Cubic CsS2O6 from first principles

This crystal was derived from CsSe2O6 (R-3m; itself made from CsTe2O6 by substitution) by replacing Se by S.

Structure relaxed by r2SCAN in our DFT code. Relaxed separately: PBE (our DFT code) and the machine-learned potential MACE-MPA-0.

Computing times, on virtual CPUs of a shared Intel Xeon (Granite Rapids) server
Method | k-points | One run
r2SCAN (our DFT code) | 6×6×6 | 59 s on 1 CPU
r2SCAN (VASP) | 6×6×6 | not given
PBE (our DFT code) | 6×6×6 | 42 s on 1 CPU
r2SCAN+D4 (our DFT code) | 6×6×6 | 28 s on 1 CPU
MACE-MPA-0 | n/a | under 1 s on 1 CPU
One run is the wall time to compute the 18-atom cell from scratch, at fixed geometry with those k-points, plus any analysis of its bands, orbitals and charges, which differs between methods.

A machine-learned potential finds that this structure, once disturbed, distorts and gains at least 800 meV per atom. The density of states is a broadened average over interpolated bands, and can be 20% or more from the value at the Fermi level itself. The formation energy's elemental references include the S8 molecule.

Method | Formation energy (eV/atom) | Volume per atom (Å³) | Density of states within 0.4 eV of E_F (states/eV per atom) | Highest phonon at Γ (cm⁻¹)
r2SCAN | −0.669 | 11.01 | 0.05 | n/a
PBE | −0.568 | 11.45 | 0.06 | 716
MACE-MPA-0 | −0.711 | 11.47 | n/a | 702

It has no band gap in r2SCAN, and the states at the Fermi level are mainly O p and S s.

At 0 K, PBE finds it unstable, with imaginary vibration at the zone centre (down to 516i cm⁻¹).

The crystal is cubic (Fd-3m). Its primitive cell in fractional coordinates:
a, b, c = 6.544, 6.544, 6.544 Å; α, β, γ = 60°, 60°, 60°
O 0.5673 0.1827 0.1827
O 0.8173 0.4327 0.4327
O 0.8173 0.4327 0.8173
O 0.1827 0.5673 0.1827
O 0.4327 0.4327 0.8173
O 0.4327 0.8173 0.8173
O 0.4327 0.8173 0.4327
O 0.5673 0.1827 0.5673
O 0.8173 0.8173 0.4327
O 0.5673 0.5673 0.1827
O 0.1827 0.5673 0.5673
O 0.1827 0.1827 0.5673
S 0.5 0 0.5
S 0.5 0.5 0
S 0.5 0.5 0.5
S 0 0.5 0.5
Cs 0.875 0.875 0.875
Cs 0.125 0.125 0.125